Ba4SbNbS8 (C2/m)

The starting structure is that of Ba2HfS4 (I4/mmm), with Hf replaced by equal parts of Sb and Nb in one ordered arrangement.

The DFT code relaxed the cell in PBE, with the DFT code's soft PAW datasets, plane waves to 420 eV, Gaussian smearing of 0.1 eV. A copy was also relaxed with the machine-learned potential SevenNet-l3i5.

Computing times, on virtual CPUs of a shared Intel Xeon (Granite Rapids) server
Method | k-points | One run
PBE | 6×6×3 | 64 s on 1 CPU
r2SCAN | 6×6×3 | 95 s on 6 CPUs
SevenNet-l3i5 | n/a | under 1 s on 1 CPU
One run is the wall time to compute the 14-atom cell from scratch, at fixed geometry with those k-points, plus any analysis of its bands, orbitals and charges, which differs between methods.

A machine-learned potential finds that this structure, once disturbed, distorts and gains at least 18 meV per atom. The density of states is a broadened average over interpolated bands, and can be 20% or more from the value at the Fermi level itself. The orbitals' densities at the program's own Fermi level add up to more than the PBE density of states. Two such values in three are over 10% too low, and some by half. PBE: This metal's phonons change too much with the k-mesh or smearing to give. The formation energy's elemental references include the S8 molecule.

Property | PBE | SevenNet-l3i5
Formation energy (eV/atom) | −1.474 | −1.461
Volume per atom (Å³) | 28.13 | 28.56
Bulk modulus (GPa) | 49 | 41
Density of states within 0.4 eV of E_F (states/eV per atom) | 0.19 | n/a
Shear modulus (GPa) | 24 | 18

It has no band gap in PBE, and the states at the Fermi level are mainly Nb d and S p.

At 0 K, PBE finds it unstable, with imaginary vibration at the zone centre (down to 127i cm⁻¹).

The crystal is monoclinic, C2/m (No. 12), with a = 16.595 Å, b = 4.963 Å, c = 10.044 Å, β = 107.8°. Its sites are S 4i (0.0087, 0, 0.2459), 2b (0, 1/2, 0), 4i (0.1705, 0, 0.6010), 4i (0.1574, 0, 0.0663), 2d (0, 1/2, 1/2); Nb 2a (0, 0, 0); Sb 2c (0, 0, 1/2); Ba 4i (0.3584, 0, 0.1834), 4i (0.6394, 0, 0.3225).